Crystal record: LaVF6 (Cmme)

The starting structure is that of EuZrF6 (Cmme), with Zr replaced by V, and Eu replaced by La.

Method
VASP relaxed the atoms and the lattice in PBE+U, with PBE PAW potentials (F, V_pv, La), a 520 eV cutoff, Gaussian smearing of 0.05 eV, U = 3.25 eV on V d and 4×4×4 k-points along the computed cell's own vectors. r2SCAN was run once at that geometry, with no U, from the same starting spins. The spins are collinear and spin–orbit coupling is left out, so no moment has an orbital part. An atom's moment is the part within a sphere round it, so the atoms' moments needn't add up to the cell's. In a test, such moments on V to Ni lay typically 0.2 to 0.4 μB from measured ordered moments. In a test, a search of spin orders like the one below ended with antiparallel spins for three in four known antiferromagnets, and with parallel ones for seven in eight ferromagnets.

Computing times, on virtual CPUs of a shared server
Method | k-points | Work | Runs | Total CPU time
PBE+U (VASP) | 4×4×4 | 1 cell of 16 atoms, relaxed | 6 | 2.3 h
r2SCAN (VASP) | 4×4×4 | 1 cell of 16 atoms, fixed geometry | 1 | 67 min
A total includes any relaxation, mostly from another method's geometry, and further runs for band edges, spin states, other properties or references, whose cells and meshes can differ.

A machine-learned potential finds that the relaxed structure, once disturbed, distorts and gains about 83 meV per atom or more. The PBE+U formation energy is against the pure elements, each relaxed by the same method but with no U on V. It includes the fitted corrections of Wang et al. (2021) that the Materials Project uses: −0.462 eV for each F and −1.700 eV for each V. In a test on known compounds, such values lay typically 0.05 eV per atom from measured enthalpies, and over 0.18 in one case of ten. It doesn't show whether the crystal is stable against other compounds.

Structure
The crystal is orthorhombic (Cmme). Its 16-atom cell in extended XYZ format, in Å:
16
Lattice="3.7182 -5.1416 0 3.7182 5.1416 0 0 0 5.4515" pbc="T T T"
F 5.977 1.283 1.532
F 1.46 -1.283 3.919
F 5.178 -1.283 1.532
F 5.178 1.283 3.919
F 2.259 1.283 3.919
F 2.259 -1.283 1.532
F 5.977 -1.283 3.919
F 1.46 1.283 1.532
F 3.718 1.023 0.598
F 3.718 -1.023 4.853
F 3.718 4.119 0.598
F 3.718 -4.119 4.853
V 5.577 0 0
V 1.859 0 0
La 3.718 2.571 2.448
La 3.718 -2.571 3.004

Spin moments in μB, in the same order of atoms:
PBE+U: 0.00 0.00 0.00 0.00 0.00 0.00 0.00 0.00 0.00 0.00 0.00 0.00 1.90 1.90 0.00 0.00
r2SCAN: 0.01 0.01 0.01 0.01 0.01 0.01 0.01 0.01 0.00 0.00 0.00 0.00 1.86 1.86 0.00 0.00

Results
Property | Method and value
Net spin moment of the 16-atom cell | PBE+U gives 4.00 μB, r2SCAN gives 4.00 μB
Formation energy | PBE+U gives −3.726 eV/atom
Volume | PBE+U gives 13.03 Å³ per atom

In PBE+U the state given has parallel spins, and a gap at the computed k-points. Its spins started with sizes of 3 μB on V. The crystal was first relaxed from a start with parallel spins, and one other pattern of signs was then tried at that geometry. The first state is the one given. The other had antiparallel spins that cancel, and lay 2 meV per atom of V above it. So small a difference leaves the true order open. The relaxation kept the symmetry of the atoms and their starting spins. Any distortions of under 0.02 Å were then averaged out.